Relaxed structures from a DFT study of interstitial H in BN (P63/mmc)

They can include metastable forms and reference structures, such as a clean host or a free molecule. Learned potentials proposed many of the starting structures, and made any amorphous part.

A periodic cell (B48HN48, charge +1), relaxed in r2SCAN+rVV10:
97
Lattice="3.7508 -6.4965 6.5286 -7.5016 0 6.5286 -5.001 -8.662 0" pbc="T T T"
B -3.746 -9.39 1.623
N -6.246 -7.945 1.632
N -3.747 -7.945 1.638
B -4.996 -7.222 1.621
B -2.496 -7.222 1.628
N -4.997 -5.779 1.631
N -2.496 -5.779 1.624
B -3.745 -5.056 1.618
B -1.247 -5.055 1.62
N -3.746 -3.614 1.612
N -1.245 -3.614 1.613
B -2.495 -2.892 1.608
B 0.005 -2.892 1.614
N -2.496 -1.449 1.61
N 0.005 -1.448 1.619
B -1.246 -0.728 1.616
B -7.509 -10.115 4.835
N -8.749 -9.387 4.838
B -8.762 -7.948 4.842
N -3.747 -5.053 4.848
B -6.251 -3.599 4.84
B -3.748 -3.6 4.831
N -4.998 -2.889 4.835
N -2.497 -2.891 4.837
B -5.002 -1.444 4.843
B -3.744 -12.277 4.883
N -4.997 -11.551 4.876
N -2.494 -11.556 4.878
B -4.998 -10.117 4.87
B -2.483 -10.121 4.865
N -6.25 -9.388 4.856
N -3.742 -9.391 4.87
N -1.243 -9.389 4.869
B -6.299 -7.972 4.902
B -3.694 -7.976 4.905
B -1.231 -7.95 4.866
N -7.501 -7.224 4.857
N -2.491 -7.224 4.868
N 0.008 -7.222 4.879
B -7.506 -5.774 4.863
B -2.489 -5.774 4.866
B 0.007 -5.78 4.884
B -4.998 -5.718 4.892
N -6.248 -5.052 4.853
N -1.247 -5.057 4.874
N 1.254 -5.056 4.889
B -1.247 -3.612 4.863
N -4.996 -7.221 5.149
H -4.986 -7.205 6.208
B -3.746 -13.72 8.149
N -6.246 -12.276 8.149
N -9.997 -10.11 8.15
B -1.244 -9.389 8.145
N -1.246 -7.945 8.144
B 0.006 -7.223 8.14
N 0.005 -5.78 8.144
B -1.243 -5.057 8.147
N -6.246 -3.615 8.148
N -3.746 -3.614 8.146
B -4.996 -2.891 8.148
N -3.747 -12.276 8.155
B -7.496 -11.555 8.15
B -4.997 -11.556 8.156
B -2.497 -11.554 8.151
N -7.497 -10.111 8.156
N -4.997 -10.111 8.169
N -2.496 -10.11 8.152
B -8.747 -9.389 8.156
B -6.248 -9.394 8.18
B -3.745 -9.393 8.174
N -8.748 -7.945 8.16
N -6.246 -7.945 8.193
N -3.748 -7.944 8.185
B -7.501 -7.221 8.177
B -4.997 -7.223 8.247
B -2.491 -7.222 8.167
N -7.498 -5.779 8.161
N -4.996 -5.781 8.181
N -2.495 -5.78 8.155
B -6.25 -5.054 8.168
B -3.741 -5.054 8.166
B -7.501 -14.441 11.397
N -8.748 -13.719 11.413
N -6.249 -13.719 11.387
B -8.745 -12.278 11.409
B -6.249 -12.276 11.396
N -7.495 -11.554 11.405
N -4.994 -11.555 11.395
B -7.493 -10.113 11.405
B -4.997 -10.108 11.396
N -6.245 -9.389 11.405
N -3.747 -9.386 11.384
B -6.243 -7.946 11.41
B -3.748 -7.942 11.396
N -4.996 -7.221 11.408
N -2.497 -7.221 11.389
B -4.997 -5.778 11.416

A periodic cell (B48HN48, charge -1), relaxed in r2SCAN+rVV10:
97
Lattice="3.7508 -6.4965 6.5286 -7.5016 0 6.5286 -5.001 -8.662 0" pbc="T T T"
B -1.227 -0.713 1.383
N -3.741 -7.934 1.718
B -2.5 -7.213 1.668
N -4.99 -5.758 1.74
N -2.49 -5.766 1.669
B -3.743 -5.042 1.711
B -1.241 -5.034 1.654
N -3.745 -3.603 1.725
N -1.238 -3.599 1.695
B -2.494 -2.862 1.743
B -3.747 -9.39 1.771
N -6.24 -7.908 1.809
B -5.006 -7.212 1.768
B 0.02 -2.865 1.756
N -2.508 -1.446 1.776
N 0.036 -1.45 1.828
N 0.015 -7.211 4.788
B 0.014 -5.768 4.823
N 1.264 -5.047 4.794
B -3.739 -12.267 4.873
N -4.988 -11.543 4.919
N -2.489 -11.542 4.89
B -7.49 -10.096 4.907
B -4.991 -10.097 4.914
B -2.489 -10.098 4.91
N -8.744 -9.374 4.905
N -6.24 -9.376 4.937
N -3.737 -9.375 4.933
N -1.236 -9.376 4.889
B -8.742 -7.932 4.9
B -6.241 -7.934 4.913
B -3.738 -7.932 4.929
B -1.234 -7.932 4.872
N -7.492 -7.209 4.917
N -4.988 -7.21 4.932
N -2.485 -7.21 4.916
B -7.491 -5.767 4.897
B -4.99 -5.767 4.918
B -2.487 -5.766 4.911
N -6.24 -5.042 4.902
N -3.739 -5.043 4.92
N -1.236 -5.046 4.893
B -6.242 -3.597 4.858
B -3.74 -3.599 4.907
B -1.238 -3.601 4.911
N -4.991 -2.877 4.88
N -2.489 -2.879 4.922
B -4.994 -1.433 4.86
H 2.561 -7.202 6.695
B -7.485 -11.544 8.148
N -7.488 -10.099 8.142
N -4.992 -10.095 8.127
B -6.241 -9.374 8.11
B -3.739 -9.376 8.13
N -6.242 -7.931 8.087
N -3.74 -7.933 8.092
B -7.494 -7.208 8.121
B -4.989 -7.21 8.093
B -2.487 -7.213 8.139
N -7.491 -5.765 8.141
N -4.987 -5.767 8.098
N -2.486 -5.768 8.128
B -3.734 -5.047 8.122
N -6.236 -12.265 8.154
N -3.742 -12.255 8.24
B -4.985 -11.54 8.172
B -2.489 -11.539 8.232
N -2.493 -10.095 8.18
B -8.74 -9.377 8.181
B -1.239 -9.375 8.216
N -8.742 -7.932 8.159
N -1.246 -7.934 8.21
N 0.015 -5.768 8.204
B -1.225 -5.051 8.159
B -6.238 -5.043 8.153
N -6.23 -3.609 8.234
N -3.733 -3.604 8.154
B -4.985 -2.881 8.217
B -3.721 -13.709 8.274
N -9.979 -10.102 8.254
B 0.023 -7.223 8.251
N -4.992 -7.21 11.034
B -6.235 -7.929 11.212
B -3.749 -7.928 11.218
B -4.991 -5.774 11.22
B -7.494 -14.429 11.345
N -8.745 -13.709 11.315
B -4.99 -10.094 11.34
N -6.24 -9.372 11.31
N -3.741 -9.371 11.312
N -2.494 -7.209 11.316
N -6.243 -13.706 11.408
B -8.743 -12.267 11.391
B -6.241 -12.262 11.41
N -7.491 -11.541 11.413
N -4.99 -11.539 11.404
B -7.488 -10.096 11.39

A periodic cell (B48HN48, atomic moments summing to 0.7 μB), relaxed in r2SCAN+rVV10:
97
Lattice="3.7508 -6.4965 6.5286 -7.5016 0 6.5286 -5.001 -8.662 0" pbc="T T T"
B -1.236 -0.713 1.517
B -2.49 -7.21 1.649
B -1.238 -5.043 1.642
B -3.732 -9.38 1.694
N -6.238 -7.912 1.729
N -3.74 -7.933 1.674
B -4.989 -7.204 1.702
N -4.989 -5.762 1.689
N -2.489 -5.766 1.652
B -3.74 -5.043 1.674
N -3.742 -3.603 1.68
N -1.238 -3.599 1.663
B -2.493 -2.88 1.69
B 0.019 -2.882 1.687
N -2.504 -1.445 1.715
N 0.031 -1.446 1.725
N 0.011 -7.21 4.826
B 0.011 -5.766 4.845
N 1.262 -5.044 4.828
B -3.74 -12.261 4.873
N -4.989 -11.541 4.902
N -2.489 -11.541 4.882
B -7.489 -10.097 4.908
B -4.99 -10.096 4.909
B -2.49 -10.097 4.897
N -8.74 -9.375 4.901
N -6.24 -9.375 4.919
N -3.738 -9.375 4.913
N -1.238 -9.375 4.882
B -8.741 -7.932 4.9
B -6.24 -7.933 4.914
B -3.74 -7.932 4.914
B -1.241 -7.932 4.872
N -7.49 -7.21 4.911
N -4.989 -7.21 4.92
N -2.488 -7.21 4.902
B -7.49 -5.767 4.899
B -4.989 -5.767 4.913
B -2.489 -5.766 4.902
N -6.24 -5.044 4.901
N -3.739 -5.044 4.913
N -1.238 -5.045 4.888
B -6.239 -3.602 4.873
B -3.738 -3.601 4.906
B -1.239 -3.601 4.901
N -4.989 -2.879 4.887
N -2.488 -2.879 4.912
B -4.988 -1.436 4.874
H 2.529 -7.2 6.701
B -7.486 -11.542 8.149
N -7.488 -10.099 8.147
N -4.99 -10.096 8.146
B -6.239 -9.375 8.137
N -6.24 -7.932 8.132
N -3.74 -7.932 8.138
B -7.49 -7.21 8.143
B -4.989 -7.21 8.131
N -4.987 -5.767 8.138
N -2.486 -5.768 8.146
B -3.735 -5.046 8.142
B -3.736 -13.701 8.219
N -6.237 -12.264 8.155
N -3.74 -12.258 8.201
B -4.988 -11.538 8.166
B -2.489 -11.538 8.199
N -9.983 -10.1 8.196
N -2.491 -10.096 8.174
B -8.736 -9.376 8.165
B -3.74 -9.375 8.151
B -1.24 -9.376 8.191
N -8.74 -7.932 8.157
N -1.243 -7.933 8.188
B -2.489 -7.211 8.155
B 0.01 -7.214 8.21
N -7.49 -5.767 8.152
N 0.015 -5.768 8.185
B -6.237 -5.046 8.157
B -1.234 -5.046 8.159
N -6.233 -3.606 8.189
N -3.735 -3.603 8.152
B -4.984 -2.881 8.18
B -6.248 -7.936 11.307
B -3.732 -7.936 11.309
N -4.99 -7.21 11.26
B -4.99 -5.758 11.309
B -7.49 -14.428 11.373
N -8.741 -13.706 11.355
N -6.241 -13.707 11.413
B -8.741 -12.261 11.395
B -6.24 -12.263 11.412
N -7.49 -11.541 11.408
N -4.99 -11.54 11.411
B -7.492 -10.098 11.393
B -4.99 -10.098 11.371
N -6.24 -9.375 11.353
N -3.739 -9.375 11.355
N -2.489 -7.211 11.357

A periodic cell (B48HN48, charge -1), relaxed in r2SCAN+rVV10:
97
Lattice="3.7508 -6.4965 6.5286 -7.5016 0 6.5286 -5.001 -8.662 0" pbc="T T T"
N 0.028 -1.445 1.248
N -3.723 -7.948 1.542
B -1.213 -0.729 1.45
N -6.219 -7.949 1.56
B -4.97 -7.224 1.583
B -2.474 -7.225 1.618
N -4.972 -5.78 1.647
N -2.471 -5.78 1.645
B -3.721 -5.057 1.648
B -1.221 -5.051 1.625
N -3.723 -3.613 1.644
N -1.22 -3.608 1.558
B -2.472 -2.89 1.586
N -2.467 -1.448 1.553
H -5.018 -10.302 3.444
B -5.018 -10.148 4.64
N -8.777 -9.379 4.942
B -8.77 -7.937 4.927
N -7.526 -7.209 4.95
N -5.019 -7.216 4.934
N -0.01 -7.221 4.946
B -7.52 -5.772 4.91
B -5.014 -5.78 4.923
N -6.267 -5.05 4.898
B -6.263 -3.609 4.87
B -3.755 -3.605 4.937
N -5.014 -2.885 4.885
B -5.017 -1.44 4.888
N -2.523 -11.547 4.978
B -7.507 -10.092 4.988
B -2.525 -10.088 4.99
N -6.29 -9.368 5.008
N -3.745 -9.371 5.002
N -1.257 -9.379 4.968
B -6.273 -7.955 4.969
B -3.766 -7.957 4.977
B -1.265 -7.939 4.968
N -2.512 -7.218 4.985
B -2.512 -5.779 4.995
B -0.017 -5.778 5.012
N -3.763 -5.052 4.95
N 1.237 -5.066 5.019
N -2.511 -2.887 4.989
B -3.786 -12.274 5.083
N -1.266 -5.063 5.057
B -1.246 -3.61 5.102
N -5.013 -11.585 5.218
B -11.233 -9.392 7.972
B -7.473 -2.879 7.992
N -9.979 -10.109 8.079
N -6.228 -3.609 8.091
B -4.976 -2.889 8.118
B -3.719 -13.723 8.177
N -6.227 -12.277 8.241
N -3.721 -12.28 8.223
B -7.475 -11.554 8.211
B -4.973 -11.553 8.212
B -2.473 -11.555 8.201
N -7.478 -10.111 8.204
N -4.974 -10.111 8.233
N -2.473 -10.112 8.209
B -8.728 -9.391 8.155
B -6.223 -9.392 8.202
B -3.726 -9.389 8.204
B -1.224 -9.388 8.191
N -8.725 -7.946 8.168
N -6.225 -7.945 8.205
N -3.725 -7.944 8.21
N -1.22 -7.944 8.197
B -7.474 -7.223 8.187
B -4.976 -7.222 8.203
B -2.474 -7.225 8.209
B 0.034 -7.224 8.165
N -7.476 -5.777 8.174
N -4.977 -5.777 8.195
N -2.475 -5.78 8.221
N 0.028 -5.781 8.197
B -6.227 -5.051 8.161
B -3.725 -5.057 8.203
B -1.223 -5.057 8.223
N -3.727 -3.614 8.19
B -7.521 -14.433 11.405
N -8.77 -13.713 11.429
N -6.272 -13.709 11.424
B -6.274 -12.266 11.426
N -7.523 -11.545 11.437
N -5.021 -11.544 11.422
B -5.015 -10.102 11.396
N -6.265 -9.383 11.415
N -3.764 -9.383 11.37
B -6.265 -7.939 11.423
B -3.767 -7.939 11.378
N -5.016 -7.217 11.387
N -2.519 -7.215 11.374
B -5.021 -5.774 11.449
B -8.782 -12.264 11.455
B -7.521 -10.1 11.453

A periodic cell (B100HN100, charge +1), relaxed in r2SCAN+rVV10:
201
Lattice="12.5026 0 0 6.2513 10.8276 0 0 0 13.0573" pbc="T T T"
N 3.751 0.722 1.636
N 6.251 0.722 1.63
N 8.752 0.722 1.636
B 2.502 1.444 1.638
B 5.002 1.444 1.629
B 7.501 1.444 1.628
B 10 1.444 1.637
B 12.502 1.444 1.641
N 2.5 2.888 1.641
N 5.001 2.888 1.633
N 7.502 2.888 1.633
N 10.002 2.888 1.641
B 3.752 3.61 1.63
B 6.251 3.61 1.629
B 8.75 3.61 1.63
B 11.251 3.611 1.637
B 13.754 3.611 1.637
N 3.751 5.053 1.632
N 6.251 5.053 1.633
N 8.752 5.053 1.632
N 11.252 5.053 1.635
N 13.753 5.053 1.635
B 5.001 5.775 1.629
B 7.501 5.775 1.629
B 10.001 5.775 1.628
B 12.502 5.776 1.628
B 15.004 5.775 1.627
N 5.001 7.218 1.633
N 7.501 7.219 1.633
N 10.002 7.218 1.629
N 12.503 7.218 1.629
N 15.003 7.218 1.629
B 6.251 7.939 1.631
B 8.752 7.94 1.628
B 11.252 7.94 1.625
B 13.753 7.94 1.625
B 16.253 7.939 1.628
N 6.251 9.384 1.642
N 8.752 9.384 1.636
N 11.252 9.384 1.63
N 13.753 9.384 1.629
N 16.254 9.384 1.636
B 7.502 10.104 1.638
B 10.003 10.106 1.63
B 12.502 10.106 1.626
B 15.002 10.106 1.629
B 17.503 10.104 1.638
N 1.25 0.722 1.657
N 11.253 0.722 1.656
N 12.503 2.887 1.656
B 1.307 0.69 4.921
B 3.766 0.716 4.878
B 6.251 0.72 4.89
B 8.737 0.716 4.877
B 11.195 0.69 4.922
N 2.504 1.442 4.881
N 5.003 1.444 4.888
N 7.5 1.444 4.887
N 9.998 1.442 4.882
B 2.508 2.893 4.885
B 5.003 2.887 4.892
B 7.499 2.887 4.892
B 9.995 2.892 4.886
B 12.502 2.954 4.915
N 3.748 3.609 4.892
N 6.251 3.609 4.898
N 8.754 3.609 4.893
N 11.252 3.615 4.878
N 13.753 3.615 4.876
B 3.751 5.056 4.891
B 6.251 5.054 4.898
B 8.751 5.056 4.891
B 11.25 5.07 4.873
B 13.755 5.07 4.873
N 5 5.776 4.897
N 7.502 5.776 4.898
N 10.002 5.778 4.884
N 12.502 5.779 4.878
N 15.003 5.778 4.884
B 4.999 7.218 4.893
B 7.503 7.218 4.893
B 10.005 7.221 4.888
B 12.502 7.225 4.888
B 15 7.221 4.887
N 6.251 7.944 4.895
N 8.753 7.94 4.888
N 11.253 7.941 4.892
N 13.752 7.941 4.892
N 16.251 7.94 4.887
B 6.251 9.376 4.89
B 8.765 9.375 4.879
B 11.257 9.382 4.891
B 13.748 9.382 4.89
B 16.24 9.375 4.878
N 7.505 10.104 4.885
N 10.005 10.105 4.884
N 12.502 10.106 4.894
N 15 10.105 4.882
N 17.499 10.104 4.883
N 12.502 1.445 5.165
H 12.505 1.454 6.211
N 1.249 0.722 8.217
N 3.751 0.722 8.173
N 6.252 0.722 8.162
N 8.752 0.722 8.176
N 11.254 0.722 8.221
B 2.506 1.446 8.201
B 5.003 1.444 8.169
B 7.5 1.444 8.171
B 9.997 1.445 8.205
N 2.501 2.888 8.184
N 5.001 2.888 8.164
N 7.502 2.888 8.166
N 10.002 2.887 8.187
N 12.503 2.886 8.214
B 3.754 3.611 8.173
B 6.252 3.61 8.167
B 8.749 3.611 8.175
B 11.248 3.613 8.202
B 13.757 3.613 8.2
N 3.751 5.053 8.163
N 6.252 5.053 8.162
N 8.752 5.053 8.164
N 11.252 5.052 8.172
N 13.753 5.052 8.171
B 5.002 5.774 8.166
B 7.501 5.774 8.166
B 10.001 5.775 8.169
B 12.503 5.776 8.173
B 15.005 5.775 8.168
N 5.001 7.218 8.165
N 7.502 7.218 8.165
N 10.002 7.218 8.161
N 12.503 7.218 8.161
N 15.004 7.218 8.161
B 6.251 7.937 8.177
B 8.752 7.938 8.17
B 11.252 7.94 8.165
B 13.753 7.94 8.165
B 16.254 7.938 8.171
N 6.252 9.383 8.19
N 8.752 9.384 8.175
N 11.252 9.384 8.162
N 13.753 9.384 8.163
N 16.254 9.384 8.176
B 7.503 10.1 8.204
B 10.003 10.105 8.175
B 12.503 10.106 8.165
B 15.002 10.105 8.177
B 17.503 10.1 8.206
B 12.503 1.443 8.283
B 1.251 0.722 11.446
B 3.752 0.722 11.438
B 6.251 0.722 11.433
B 8.751 0.722 11.438
B 11.252 0.722 11.447
N 2.501 1.444 11.442
N 5.001 1.444 11.434
N 7.501 1.444 11.435
N 10.002 1.444 11.443
N 12.503 1.444 11.446
B 2.501 2.888 11.441
B 5.001 2.887 11.435
B 7.502 2.887 11.435
B 10.002 2.888 11.442
B 12.503 2.888 11.446
N 3.751 3.609 11.436
N 6.251 3.609 11.433
N 8.752 3.609 11.436
N 11.252 3.609 11.442
N 13.753 3.609 11.441
B 3.751 5.053 11.434
B 6.251 5.053 11.433
B 8.752 5.053 11.434
B 11.252 5.054 11.437
B 13.753 5.054 11.437
N 5.001 5.775 11.433
N 7.502 5.775 11.433
N 10.002 5.775 11.434
N 12.503 5.775 11.434
N 15.003 5.775 11.433
B 5.001 7.218 11.435
B 7.502 7.218 11.435
B 10.002 7.218 11.433
B 12.503 7.219 11.432
B 15.003 7.218 11.433
N 6.251 7.94 11.437
N 8.752 7.94 11.434
N 11.252 7.94 11.431
N 13.753 7.94 11.431
N 16.253 7.94 11.435
B 6.251 9.383 11.442
B 8.752 9.384 11.438
B 11.253 9.384 11.432
B 13.753 9.384 11.433
B 16.253 9.384 11.438
N 7.502 10.106 11.443
N 10.002 10.106 11.436
N 12.503 10.106 11.432
N 15.003 10.106 11.436
N 17.504 10.106 11.443

A periodic cell (B100HN100, charge -1), relaxed in r2SCAN+rVV10:
201
Lattice="12.5026 0 0 6.2513 10.8276 0 0 0 13.0573" pbc="T T T"
H 17.537 10.111 0.157
B 17.511 10.107 1.366
N 6.253 0.721 1.643
B 5.003 1.441 1.638
N 5.003 2.887 1.631
N 7.504 2.887 1.646
B 3.751 3.61 1.639
B 6.255 3.61 1.638
N 3.752 5.053 1.646
N 6.253 5.053 1.649
N 11.254 9.382 1.649
N 1.25 0.72 1.698
N 3.752 0.721 1.651
N 8.756 0.72 1.679
B 2.491 1.437 1.662
B 7.514 1.437 1.651
B 10.021 1.441 1.738
B 12.486 1.441 1.747
N 2.502 2.887 1.651
N 10.002 2.897 1.709
N 12.506 2.897 1.715
B 8.756 3.609 1.666
B 11.254 3.61 1.694
B 13.752 3.609 1.669
N 8.755 5.053 1.651
N 11.254 5.056 1.654
N 13.753 5.053 1.65
B 5.003 5.787 1.655
B 7.505 5.777 1.668
B 10.004 5.775 1.653
B 12.504 5.775 1.651
B 15.003 5.777 1.664
N 5.003 7.221 1.685
N 7.511 7.212 1.715
N 10.007 7.217 1.655
N 12.502 7.217 1.651
N 14.998 7.213 1.703
B 8.755 7.939 1.697
B 11.254 7.939 1.651
B 13.754 7.939 1.685
B 6.26 7.957 1.747
B 16.248 7.957 1.73
N 8.763 9.38 1.719
N 13.746 9.38 1.701
B 10.003 10.103 1.67
B 12.506 10.103 1.661
B 15.016 10.091 1.727
N 11.254 0.749 1.8
N 6.277 9.37 1.812
N 16.233 9.371 1.778
B 7.492 10.091 1.753
B 1.25 0.721 4.905
B 3.751 0.722 4.904
B 6.253 0.722 4.902
B 8.754 0.721 4.902
B 11.253 0.719 4.891
N 2.502 1.444 4.911
N 5.002 1.444 4.905
N 7.502 1.444 4.907
N 10.002 1.444 4.911
N 12.504 1.444 4.912
B 2.502 2.887 4.904
B 5.002 2.887 4.901
B 7.502 2.887 4.902
B 10.003 2.885 4.905
B 12.503 2.885 4.905
N 3.752 3.609 4.905
N 6.252 3.609 4.905
N 8.752 3.609 4.91
N 11.253 3.609 4.911
N 13.754 3.609 4.91
B 3.752 5.053 4.902
B 6.252 5.053 4.903
B 8.752 5.052 4.906
B 11.253 5.052 4.905
B 13.754 5.052 4.904
N 5.002 5.774 4.908
N 7.502 5.774 4.91
N 10.002 5.774 4.909
N 12.504 5.774 4.907
N 15.004 5.774 4.908
B 5.002 7.22 4.902
B 7.5 7.219 4.906
B 10.002 7.219 4.906
B 12.504 7.219 4.903
B 15.006 7.22 4.901
N 6.252 7.939 4.912
N 8.752 7.94 4.912
N 11.253 7.94 4.908
N 13.754 7.94 4.907
N 16.254 7.939 4.908
B 6.249 9.385 4.891
B 8.751 9.385 4.906
B 11.253 9.385 4.904
B 13.756 9.385 4.901
B 16.257 9.386 4.888
N 7.503 10.106 4.913
N 10.003 10.106 4.911
N 12.503 10.106 4.907
N 15.003 10.106 4.908
N 17.504 10.106 4.912
N 1.251 0.722 8.116
N 3.752 0.722 8.148
N 6.253 0.721 8.147
N 8.753 0.721 8.115
N 11.253 0.723 8.084
B 2.501 1.443 8.138
B 7.503 1.443 8.138
B 10.004 1.443 8.108
B 12.503 1.443 8.107
N 2.501 2.888 8.147
N 7.503 2.887 8.149
N 10.003 2.888 8.13
N 12.503 2.888 8.129
B 8.753 3.609 8.145
B 11.253 3.609 8.136
B 13.753 3.609 8.143
N 3.752 5.053 8.145
N 6.253 5.053 8.147
N 11.253 5.053 8.15
N 13.754 5.053 8.148
B 5.002 5.775 8.136
B 7.503 5.775 8.143
B 12.503 5.775 8.149
B 15.004 5.775 8.14
N 5.003 7.218 8.113
N 7.503 7.218 8.129
N 12.504 7.218 8.148
N 15.004 7.218 8.125
B 6.253 7.941 8.106
B 8.753 7.94 8.136
B 11.253 7.94 8.15
B 13.754 7.94 8.132
B 16.255 7.941 8.104
N 6.254 9.383 8.083
N 8.753 9.383 8.129
N 11.254 9.384 8.15
N 13.754 9.383 8.126
N 16.254 9.383 8.081
B 7.502 10.105 8.107
B 10.003 10.105 8.143
B 12.504 10.105 8.142
B 15.005 10.105 8.105
B 17.505 10.105 8.086
B 5.002 1.443 8.152
N 5.002 2.887 8.155
B 3.752 3.609 8.151
B 6.253 3.609 8.153
N 8.753 5.053 8.151
B 10.003 5.775 8.151
N 10.004 7.218 8.15
N 17.502 10.106 11.008
B 11.252 0.712 11.204
B 6.242 9.389 11.204
B 16.261 9.389 11.201
B 1.246 0.72 11.337
B 8.755 0.72 11.336
N 10.004 1.44 11.3
N 12.499 1.44 11.301
B 5.001 7.222 11.334
N 6.249 7.944 11.298
N 16.254 7.944 11.297
N 7.497 10.105 11.301
N 15.007 10.105 11.299
B 3.749 0.722 11.421
B 6.253 0.722 11.421
N 2.498 1.443 11.399
N 5.001 1.444 11.428
N 7.503 1.443 11.399
B 2.499 2.886 11.421
B 5.001 2.888 11.432
B 7.502 2.886 11.422
B 10.003 2.882 11.384
B 12.501 2.882 11.384
N 3.75 3.61 11.428
N 6.251 3.61 11.428
N 8.753 3.608 11.421
N 11.252 3.607 11.4
N 13.751 3.608 11.419
B 3.751 5.054 11.419
B 6.25 5.054 11.42
B 8.751 5.053 11.433
B 11.252 5.051 11.43
B 13.754 5.053 11.431
N 5.001 5.777 11.397
N 7.501 5.777 11.419
N 10.002 5.775 11.432
N 12.503 5.775 11.431
N 15.004 5.777 11.417
B 7.497 7.223 11.383
B 10 7.219 11.43
B 12.504 7.22 11.428
B 15.007 7.223 11.38
N 8.75 7.941 11.399
N 11.252 7.941 11.431
N 13.754 7.941 11.396
B 8.746 9.386 11.383
B 11.252 9.385 11.431
B 13.758 9.386 11.381
N 9.999 10.106 11.419
N 12.504 10.106 11.418
